Relaxed structures: GaF3

The amount of S in GaF3 was varied, by putting it in place of one F atom in cells of 32 and 8 atoms. In each cell the atoms and the lattice relaxed.

S substituting for F in GaF3 (R-3c), 4.17% S, spin-polarized, relaxed in PBEsol (GPAW):
32
Lattice="5.0978 2.9432 -4.4644 -0.0318 -5.8228 -4.4584 -5.0586 2.8839 -4.4584" pbc="T T T"
F -0.975 -1.733 -10.068
F 1.979 -0.007 -10.006
F -0.93 1.671 -10.012
F 3.53 -3.162 -7.807
F -4.484 -1.502 -7.8
F 0.581 -1.463 -7.843
F -1.661 0.118 -7.831
F 3.532 0.241 -7.77
S 0.665 1.8 -7.807
F -1.989 2.854 -7.81
F 1.079 4.625 -7.803
F -1.558 -3.083 -7.736
Ga -2.511 -4.373 -6.667
Ga -5.04 -0.027 -6.704
Ga -0.051 -0.038 -6.677
Ga -2.51 4.328 -6.7
F -3.385 -0.205 -5.752
F 1.927 -2.908 -5.624
F -0.931 -1.322 -5.574
F 1.572 -0.241 -5.607
F -3.487 3.105 -5.574
F 1.574 3.117 -5.601
F -0.986 -4.591 -5.525
F 4.545 1.454 -5.545
F -0.671 1.362 -5.397
Ga 2.501 -1.479 -4.482
Ga -2.483 -1.442 -4.472
Ga -5.035 2.87 -4.449
Ga 0.002 2.884 -4.445
F 0.908 -1.66 -3.413
F -1.814 0.03 -3.318
F 1.001 1.665 -3.349

S substituting for F in GaF3 (R-3c), 16.7% S, spin-polarized, relaxed in PBEsol (GPAW):
8
Lattice="-2.8338 -4.5549 -0.0365 2.5278 -4.3782 0 -2.5984 1.4186 4.5296" pbc="T T T"
F -2.273 -2.963 0.918
S 0.583 -4.146 1.123
F -1.847 -5.636 1.292
Ga -2.703 -1.629 2.264
F -0.989 -2.075 3.071
F -3.751 -2.912 3.37
F -3.023 -0.33 3.705
Ga -5.386 -3.178 4.476
